Relaxed structures: Cs3Ag2I

In Cs3Ag2I, every I atom was replaced by Cl or Br. Each began in the structure of Cs3Ag2I, and the atoms and the lattice relaxed within its symmetry.

Cs3Ag2I (P4/mmm), relaxed in LDA (VASP) (doubtful: it relaxed to a cell whose proportions differ from the given one's by over 8%):
{"group": "P4/mmm", "cell": {"a": 4.411, "c": 12.059}, "sites": [["Ag", "2h", 0.5, 0.5, 0.1225], ["Cs", "1a", 0, 0, 0], ["Cs", "2g", 0, 0, 0.3191], ["I", "1d", 0.5, 0.5, 0.5]]}

Cs3Ag2I (P4/mmm), relaxed in rev-vdW-DF2 (CP2K):
{"group": "P4/mmm", "cell": {"a": 4.523, "c": 13.548}, "sites": [["Ag", "2h", 0.5, 0.5, 0.1611], ["Cs", "1a", 0, 0, 0], ["Cs", "2g", 0, 0, 0.3305], ["I", "1d", 0.5, 0.5, 0.5]]}

Cs3Ag2Cl (P4/mmm), relaxed in PBEsol (our DFT code) (doubtful: two programs disagree under PBEsol):
{"group": "P4/mmm", "cell": {"a": 4.171, "c": 13.056}, "sites": [["Ag", "2h", 0.5, 0.5, 0.1696], ["Cl", "1d", 0.5, 0.5, 0.5], ["Cs", "1a", 0, 0, 0], ["Cs", "2g", 0, 0, 0.3484]]}

Cs3Ag2Cl (P4/mmm), relaxed in r2SCAN (our DFT code) (doubtful: two programs disagree under PBEsol):
{"group": "P4/mmm", "cell": {"a": 4.274, "c": 13.343}, "sites": [["Ag", "2h", 0.5, 0.5, 0.1706], ["Cl", "1d", 0.5, 0.5, 0.5], ["Cs", "1a", 0, 0, 0], ["Cs", "2g", 0, 0, 0.3492]]}

Cs3Ag2Cl (P4/mmm), relaxed in rev-vdW-DF2 (CP2K):
{"group": "P4/mmm", "cell": {"a": 4.297, "c": 13.356}, "sites": [["Ag", "2h", 0.5, 0.5, 0.1722], ["Cl", "1d", 0.5, 0.5, 0.5], ["Cs", "1a", 0, 0, 0], ["Cs", "2g", 0, 0, 0.35]]}

Cs3Ag2Br (P4/mmm), relaxed in PBEsol (our DFT code):
{"group": "P4/mmm", "cell": {"a": 4.271, "c": 13.062}, "sites": [["Ag", "2h", 0.5, 0.5, 0.1647], ["Br", "1d", 0.5, 0.5, 0.5], ["Cs", "1a", 0, 0, 0], ["Cs", "2g", 0, 0, 0.3405]]}

Cs3Ag2Br (P4/mmm), relaxed in r2SCAN (our DFT code):
{"group": "P4/mmm", "cell": {"a": 4.375, "c": 13.382}, "sites": [["Ag", "2h", 0.5, 0.5, 0.1659], ["Br", "1d", 0.5, 0.5, 0.5], ["Cs", "1a", 0, 0, 0], ["Cs", "2g", 0, 0, 0.3415]]}

Cs3Ag2Br (P4/mmm), relaxed in LDA (VASP):
{"group": "P4/mmm", "cell": {"a": 4.148, "c": 12.698}, "sites": [["Ag", "2h", 0.5, 0.5, 0.1635], ["Br", "1d", 0.5, 0.5, 0.5], ["Cs", "1a", 0, 0, 0], ["Cs", "2g", 0, 0, 0.3388]]}

Cs3Ag2Br (P4/mmm), relaxed in rev-vdW-DF2 (CP2K):
{"group": "P4/mmm", "cell": {"a": 4.396, "c": 13.403}, "sites": [["Ag", "2h", 0.5, 0.5, 0.1672], ["Br", "1d", 0.5, 0.5, 0.5], ["Cs", "1a", 0, 0, 0], ["Cs", "2g", 0, 0, 0.342]]}

Cs3Ag2Br (P4/mmm), held on the lattice of Cs3Ag2I, relaxed in HSE06 (our DFT code):
{"group": "P4/mmm", "cell": {"a": 4.605, "c": 13.848}, "sites": [["Ag", "2h", 0.5, 0.5, 0.168], ["Br", "1d", 0.5, 0.5, 0.5], ["Cs", "1a", 0, 0, 0], ["Cs", "2g", 0, 0, 0.3449]]}

Cs3Ag2Br (P4/mmm), held on the lattice of Cs3Ag2I, relaxed in PBEsol (our DFT code):
{"group": "P4/mmm", "cell": {"a": 4.41, "c": 13.114}, "sites": [["Ag", "2h", 0.5, 0.5, 0.1637], ["Br", "1d", 0.5, 0.5, 0.5], ["Cs", "1a", 0, 0, 0], ["Cs", "2g", 0, 0, 0.341]]}

Cs3Ag2Br (P4/mmm), held on the lattice of Cs3Ag2I, relaxed in r2SCAN (our DFT code):
{"group": "P4/mmm", "cell": {"a": 4.523, "c": 13.49}, "sites": [["Ag", "2h", 0.5, 0.5, 0.1654], ["Br", "1d", 0.5, 0.5, 0.5], ["Cs", "1a", 0, 0, 0], ["Cs", "2g", 0, 0, 0.3422]]}

Cs3Ag2Br (P4/mmm), held on the lattice of Cs3Ag2I, relaxed in rev-vdW-DF2 (CP2K):
{"group": "P4/mmm", "cell": {"a": 4.523, "c": 13.558}, "sites": [["Ag", "2h", 0.5, 0.5, 0.1675], ["Br", "1d", 0.5, 0.5, 0.5], ["Cs", "1a", 0, 0, 0], ["Cs", "2g", 0, 0, 0.3427]]}
